Relaxed structures: KLiNb2S6

Biaxial strain was applied to KLiNb2S6 in the (10-10) plane. Positive strain is tensile. Indices refer to the conventional cell of the ordered crystal (R3). The atoms and the rest of the lattice relaxed, so that the only stress is the imposed one.

KLiNb2S6 (R3), relaxed in r2SCAN (VASP):
{"group": "R3", "cell": {"a": 6.216, "c": 23.237}, "sites": [["K", "3a", 0, 0, 0.1466], ["Li", "3a", 0, 0, 0.9817], ["Nb", "3a", 0, 0, 0.3312], ["Nb", "3a", 0, 0, 0.6367], ["S", "9b", 0.0092, 0.3571, 0.9233], ["S", "9b", 0.0277, 0.6836, 0.378]]}

KLiNb2S6 (R3), +1% biaxial strain in the (10-10) plane, relaxed in r2SCAN (VASP):
10
Lattice="7.8249 3.1398 1.7987 7.8249 -3.1403 1.7995 7.8169 0.0004 -3.5622" pbc="T T T"
S 14.603 0.899 -1.819
S 9.604 -1.161 -1.695
S 9.605 2.065 -0.117
Li 0.434 0.012 0.005
Nb 8.522 0.005 0.004
Nb 15.694 -0.005 0.025
K 20.028 -0.004 0.031
S 14.612 -2.069 0.169
S 14.62 1.168 1.726
S 9.612 -0.91 1.85

KLiNb2S6 (R3), +1% biaxial strain in the (10-10) plane, relaxed in PBEsol (VASP):
10
Lattice="7.8203 3.0896 1.771 7.8203 -3.0899 1.7715 7.8123 0.0003 -3.5072" pbc="T T T"
S 14.595 0.902 -1.803
S 9.602 -1.149 -1.687
S 9.604 2.051 -0.111
Li 0.423 0.006 0.001
Nb 8.5 0.003 0.005
Nb 15.705 -0.004 0.026
K 20.011 -0.003 0.032
S 14.602 -2.053 0.16
S 14.609 1.157 1.719
S 9.611 -0.91 1.834

KLiNb2S6 (R3), +2% biaxial strain in the (10-10) plane, relaxed in r2SCAN (VASP):
10
Lattice="7.905 3.1707 1.804 7.905 -3.1715 1.8055 7.8892 0.0008 -3.5377" pbc="T T T"
S 14.753 0.898 -1.785
S 9.677 -1.182 -1.673
S 9.683 2.074 -0.108
Li 0.458 0.022 0
Nb 8.6 0.009 0.011
Nb 15.846 -0.012 0.051
K 20.226 -0.004 0.066
S 14.771 -2.085 0.189
S 14.786 1.179 1.751
S 9.697 -0.9 1.858

KLiNb2S6 (R3), +2% biaxial strain in the (10-10) plane, relaxed in PBEsol (VASP):
10
Lattice="7.9 3.1202 1.7751 7.9 -3.1205 1.7757 7.885 0.0003 -3.4839" pbc="T T T"
S 14.747 0.904 -1.774
S 9.678 -1.172 -1.667
S 9.682 2.06 -0.103
Li 0.435 0.011 0.002
Nb 8.581 0.007 0.01
Nb 15.858 -0.009 0.049
K 20.21 -0.002 0.06
S 14.762 -2.067 0.176
S 14.776 1.171 1.74
S 9.695 -0.902 1.84

KLiNb2S6 (R3), +3% biaxial strain in the (10-10) plane, relaxed in r2SCAN (VASP):
10
Lattice="7.9857 3.2017 1.8116 7.9857 -3.2028 1.8136 7.9603 0.0011 -3.5113" pbc="T T T"
S 9.75 -1.2 -1.652
S 14.902 0.894 -1.749
S 9.762 2.084 -0.095
Li 0.466 0.027 0.002
Nb 8.681 0.015 0.02
Nb 16.002 -0.018 0.081
K 20.425 0.001 0.103
S 14.932 -2.1 0.214
S 14.955 1.189 1.778
S 9.784 -0.892 1.867

KLiNb2S6 (R3), +3% biaxial strain in the (10-10) plane, relaxed in PBEsol (VASP):
10
Lattice="7.9811 3.1506 1.7849 7.981 -3.1512 1.786 7.9552 0.0006 -3.4565" pbc="T T T"
S 14.897 0.902 -1.733
S 9.751 -1.194 -1.642
S 9.76 2.069 -0.089
Li 0.446 0.019 0.004
Nb 8.662 0.011 0.021
Nb 16.012 -0.015 0.083
K 20.41 0.001 0.1
S 14.922 -2.083 0.205
S 14.945 1.183 1.772
S 9.783 -0.893 1.851

KLiNb2S6 (R3), +3% biaxial strain in the (10-10) plane, other dimensions held, relaxed in r2SCAN (VASP):
10
Lattice="7.9772 3.2022 1.795 7.9772 -3.2022 1.795 7.9772 0 -3.5899" pbc="T T T"
S 14.919 0.893 -1.85
S 9.752 -1.202 -1.69
S 9.76 2.082 -0.146
Li 0.475 0.025 -0.007
Nb 8.682 0.012 -0.013
Nb 15.996 -0.012 0.003
K 20.428 0 0.005
S 14.936 -2.098 0.142
S 14.945 1.187 1.705
S 9.765 -0.887 1.851

KLiNb2S6 (R3), +3% biaxial strain in the (10-10) plane, other dimensions held, relaxed in PBEsol (VASP):
10
Lattice="7.9724 3.1509 1.7662 7.9724 -3.1509 1.7662 7.9724 0 -3.5324" pbc="T T T"
S 14.914 0.899 -1.836
S 9.753 -1.195 -1.68
S 9.758 2.068 -0.141
Li 0.451 0.012 0.002
Nb 8.664 0.011 -0.012
Nb 16.006 -0.009 0.004
K 20.413 0.002 0
S 14.927 -2.082 0.132
S 14.936 1.181 1.696
S 9.763 -0.888 1.835
